Computed properties of NbCr2W2 (Cm)

This crystal was derived from V3W2 (C2/m) by replacing V by Cr, then replacing 33.3% of the Cr by Nb in an ordered pattern.

Our DFT code relaxed the cell in r2SCAN, with our DFT code's soft PAW datasets, plane waves to 500 eV, Gaussian smearing of 0.1 eV. That geometry also served for the hybrid HSE06 (our DFT code). A copy was also relaxed with PBEsol (our DFT code).

Computing times, on virtual CPUs of a shared AMD EPYC server
Method | k-points | One run
r2SCAN (our DFT code) | 8×8×6 | 3.3 min on 1 CPU
r2SCAN (VASP) | 8×8×6 | not given
PBEsol (our DFT code) | 8×8×6 | 2.1 min on 1 CPU
r2SCAN (our DFT code, second run) | 8×8×6 | 2.1 min on 1 CPU
HSE06 (our DFT code) | 8×8×6 | 1.9 min on 12 CPUs
One run is the wall time to compute the 10-atom cell from scratch, at fixed geometry with those k-points, plus any analysis of its bands, orbitals and charges, which differs between methods.

The properties listed below are for a state with no moment on Cr. HSE06 tends to make a metal's bands too wide and its moments too large, so a GGA is often nearer to measurement. The density of states is a broadened average over interpolated bands, and can be 20% or more from the value at the Fermi level itself.

data_NbCr2W2
_symmetry_space_group_name_H-M 'Cm'
_symmetry_Int_Tables_number 8
_cell_length_a 12.684
_cell_length_b 4.354
_cell_length_c 5.326
_cell_angle_alpha 90
_cell_angle_beta 97.73
_cell_angle_gamma 90
loop_
_atom_site_label
_atom_site_fract_x
_atom_site_fract_y
_atom_site_fract_z
Cr1 0.1023 0 0.4489
Nb1 0.9013 0 0.5477
Nb2 0.1029 0 0.956
Cr2 0.894 0 0.0494
Cr3 0.3014 0 0.8528
Cr4 0.704 0 0.1506
W1 0.2943 0 0.3437
W2 0.6998 0 0.6505
W3 0.5013 0 0.2484
W4 0.4985 0 0.752

Property | r2SCAN | HSE06 | PBEsol
Formation energy (eV/atom) | 0.173 | n/a | 0.069
Volume per atom (Å³) | 14.58 | n/a | 14.32
Density of states within 0.4 eV of E_F (states/eV per atom) | 0.52 | 0.40 | 0.58

It has no band gap in r2SCAN, and the states at the Fermi level are mainly Cr d and W d. It has none in HSE06 either.

At 0 K, the machine-learned potential MACE-MPA-0 finds no imaginary vibration in a supercell of 80 atoms. In r2SCAN it is unstable against its elements.